Relaxed structures: GeSi7

Shear strain was applied to GeSi7 between [100] and [010]. The strain is the decrease of the right angle between them, in hundredths of a radian. Indices refer to the conventional cell of the ordered crystal (Pmm2). On the cubic axes of the simpler crystal in which Si and Ge aren't told apart, [010] is of the type <110> and [100] is of the type <110>. Only the atoms relaxed in the strained cells.

GeSi7 (Pmm2), +1.5% shear strain between [100] and [010], relaxed in PBEsol:
{"group": "P2", "cell": {"a": 3.864, "b": 5.447, "c": 7.727, "beta": 90.86}, "sites": [["Ge", "1c", 0.5, 0.7497, 0], ["Si", "1a", 0, 0.4925, 0], ["Si", "1b", 0, 0.5023, 0.5], ["Si", "1d", 0.5, 0.7503, 0.5], ["Si", "2e", 0.0001, 0.25, 0.748], ["Si", "2e", 0.5, 0.0026, 0.7464]]}

GeSi7 (Pmm2), +3% shear strain between [100] and [010], relaxed in PBEsol:
{"group": "P2", "cell": {"a": 3.865, "b": 5.447, "c": 7.727, "beta": 91.72}, "sites": [["Ge", "1c", 0.5, 0.7497, 0], ["Si", "1a", 0, 0.4925, 0], ["Si", "1b", 0, 0.5023, 0.5], ["Si", "1d", 0.5, 0.7503, 0.5], ["Si", "2e", 0.0001, 0.25, 0.748], ["Si", "2e", 0.5, 0.0027, 0.2536]]}

GeSi7 (Pmm2), +4.5% shear strain between [100] and [010], relaxed in PBEsol:
{"group": "P2", "cell": {"a": 3.865, "b": 5.447, "c": 7.728, "beta": 92.58}, "sites": [["Ge", "1c", 0.5, 0.7497, 0], ["Si", "1a", 0, 0.4924, 0], ["Si", "1b", 0, 0.5023, 0.5], ["Si", "1d", 0.5, 0.7503, 0.5], ["Si", "2e", 0.0002, 0.25, 0.748], ["Si", "2e", 0.5, 0.0027, 0.2536]]}
